Relaxed structures: ZrAuCu

Films of ZrAuCu with (100) faces were cut to different thicknesses. Each has the bulk's composition, and bare surfaces. The in-plane lattice was held at the bulk's, and all atoms relaxed.

ZrAuCu (I4mm), relaxed in r2SCAN:
{"group": "I4mm", "cell": {"a": 3.437, "c": 8.675}, "sites": [["Au", "2a", 0, 0, 0.3218], ["Cu", "2a", 0, 0, 0.6693], ["Zr", "2a", 0, 0, 0]]}

The (100) surface of ZrAuCu (I4mm), 3.4 Å film, relaxed in r2SCAN:
6
Lattice="3.437 0 0 0 8.6756 0 0 0 14.7035" pbc="T T F"
Zr 1.718 4.208 6.415
Cu 1.718 7.42 6.664
Au 1.718 1.463 6.961
Au 0 5.8 7.743
Cu 0 3.082 8.04
Zr 0 8.546 8.288

The (100) surface of ZrAuCu (I4mm), 3.4 Å film, relaxed in PBEsol:
6
Lattice="3.4083 0 0 0 8.6126 0 0 0 14.7035" pbc="T T F"
Zr 1.704 4.185 6.417
Cu 1.704 7.362 6.673
Au 1.704 1.448 6.939
Au 0 5.754 7.765
Cu 0 3.056 8.031
Zr 0 8.492 8.286

The (100) surface of ZrAuCu (I4mm), 5.1 Å film, relaxed in r2SCAN:
9
Lattice="3.437 0 0 0 8.6756 0 0 0 16.407" pbc="T T F"
Au 1.718 1.404 6.492
Cu 1.718 7.352 6.627
Zr 1.718 4.284 6.765
Zr 0 0.069 8.204
Cu 0 2.775 8.204
Au 0 6.011 8.204
Zr 1.718 4.284 9.642
Cu 1.718 7.352 9.78
Au 1.718 1.404 9.915

The (100) surface of ZrAuCu (I4mm), 5.1 Å film, relaxed in PBEsol:
9
Lattice="3.4083 0 0 0 8.6126 0 0 0 16.407" pbc="T T F"
Au 1.704 1.403 6.514
Cu 1.704 7.294 6.624
Zr 1.704 4.256 6.759
Zr 0 0.059 8.204
Cu 0 2.758 8.204
Au 0 5.957 8.204
Zr 1.704 4.256 9.648
Cu 1.704 7.294 9.783
Au 1.704 1.403 9.893

The (100) surface of ZrAuCu (I4mm), 6.8 Å film, relaxed in r2SCAN:
12
Lattice="3.437 0 0 0 8.6756 0 0 0 18.1106" pbc="T T F"
Zr 1.718 4.3 6.492
Au 1.718 1.462 6.624
Cu 1.718 7.329 6.658
Cu 0 2.884 8.138
Au 0 5.866 8.051
Zr 0 0.002 8.196
Zr 1.718 4.34 9.914
Cu 1.718 7.222 9.972
Au 1.718 1.528 10.06
Cu 0 2.991 11.452
Au 0 5.8 11.486
Zr 0 8.638 11.619

The (100) surface of ZrAuCu (I4mm), 6.8 Å film, relaxed in PBEsol:
12
Lattice="3.4083 0 0 0 8.6126 0 0 0 18.1106" pbc="T T F"
Zr 1.704 4.27 6.52
Au 1.704 1.452 6.638
Cu 1.704 7.277 6.666
Au 0 5.825 8.071
Zr 0 0.002 8.207
Cu 0 2.859 8.151
Zr 1.704 4.308 9.903
Au 1.704 1.519 10.039
Cu 1.704 7.165 9.96
Cu 0 2.971 11.445
Au 0 5.758 11.472
Zr 0 8.576 11.591

The (100) surface of ZrAuCu (I4mm), 8.5 Å film, relaxed in r2SCAN:
15
Lattice="3.437 0 0 0 8.6756 0 0 0 19.8141" pbc="T T F"
Au 1.718 1.45 6.543
Cu 1.718 7.31 6.613
Zr 1.718 4.29 6.651
Zr 0 0.015 8.131
Au 0 5.919 8.087
Cu 0 2.853 8.173
Au 1.718 1.522 9.907
Zr 1.718 4.342 9.907
Cu 1.718 7.238 9.907
Cu 0 2.853 11.641
Zr 0 0.015 11.683
Au 0 5.919 11.727
Zr 1.718 4.29 13.163
Cu 1.718 7.31 13.201
Au 1.718 1.45 13.271

The (100) surface of ZrAuCu (I4mm), 8.5 Å film, relaxed in PBEsol:
15
Lattice="3.4083 0 0 0 8.6126 0 0 0 19.8141" pbc="T T F"
Au 1.704 1.453 6.593
Zr 1.704 4.269 6.63
Cu 1.704 7.253 6.638
Au 0 5.853 8.111
Zr 0 0.006 8.159
Cu 0 2.846 8.178
Au 1.704 1.521 9.907
Zr 1.704 4.312 9.907
Cu 1.704 7.17 9.907
Cu 0 2.846 11.636
Zr 0 0.006 11.655
Au 0 5.853 11.703
Au 1.704 1.453 13.221
Zr 1.704 4.269 13.184
Cu 1.704 7.253 13.176
